ZnAsP (R3m)

This crystal was built from HgAsP (R3m) by replacing Hg by Zn.

VASP relaxed the cell in PBEsol, with PBE PAW potentials (P, Zn, As), a 450 eV cutoff, Gaussian smearing of 0.1 eV. That geometry also served for the hybrid HSE06 (VASP). A copy was also relaxed with the machine-learned potential MACE-MPA-0.

Computing times, on virtual CPUs of a shared Intel Xeon server
Method | k-points | One run
PBEsol (VASP) | 13×13×13 | 48 s on 1 CPU
r2SCAN (VASP) | 13×13×13 | 3.6 min on 1 CPU
SCAN+rVV10 (VASP) | 13×13×13 | 4.7 min on 1 CPU
HSE03 (VASP) | 8×8×8 | 8.4 min on 16 CPUs
HSE06 (VASP) | 12×12×12 | 13 min on 16 CPUs
RPA@r2SCAN (VASP) | n/a | 33 min on 16 CPUs
MACE-MPA-0 | n/a | under 1 s on 1 CPU
One run is the wall time to compute the 3-atom cell from scratch, at fixed geometry with those k-points, plus any analysis of its bands, orbitals and charges, which differs between methods. HSE06 (VASP) takes its exact exchange from every second k-point along each axis. The RPA's time for a cell covers about twenty starts of its program, on the primitive cell and several k-meshes, which count as one run.

The cell's proportions changed by 45% as it relaxed. The formation energy's elemental references include orthorhombic P. HSE06 tends to make a metal's bands too wide and its moments too large, so a GGA is often nearer to measurement. The density of states is a broadened average over interpolated bands, and can be 20% or more from the value at the Fermi level itself.

data_ZnAsP
_symmetry_space_group_name_H-M 'R3m'
_symmetry_Int_Tables_number 160
_cell_length_a 3.437
_cell_length_b 3.437
_cell_length_c 15.06
_cell_angle_alpha 90
_cell_angle_beta 90
_cell_angle_gamma 120
loop_
_atom_site_label
_atom_site_fract_x
_atom_site_fract_y
_atom_site_fract_z
P1 0 0 0.2234
As1 0 0 0.4579
Zn1 0 0 0.9958

At 0 K, MACE-MPA-0 finds almost no stiffness against one strain. In PBEsol it is unstable against its elements. The RPA's numerical error is about 5 meV per atom in a crystal with a clear gap and 15 in one without, or at times three times that, so it doesn't resolve smaller differences. In RPA@r2SCAN (VASP), at the PBEsol geometry and so with some strain energy, this crystal's formation energy from the elements is 0.185 eV/atom.

Property | Method and value
Formation energy (eV/atom) | PBEsol gives 0.145, MACE-MPA-0 gives 0.176
Volume per atom (Å³) | PBEsol gives 17.12, MACE-MPA-0 gives 19.12
Density of states within 0.4 eV of E_F (states/eV per atom) | PBEsol gives 0.32, HSE06 gives 0.27

It has no band gap in PBEsol. It has none in HSE06 either.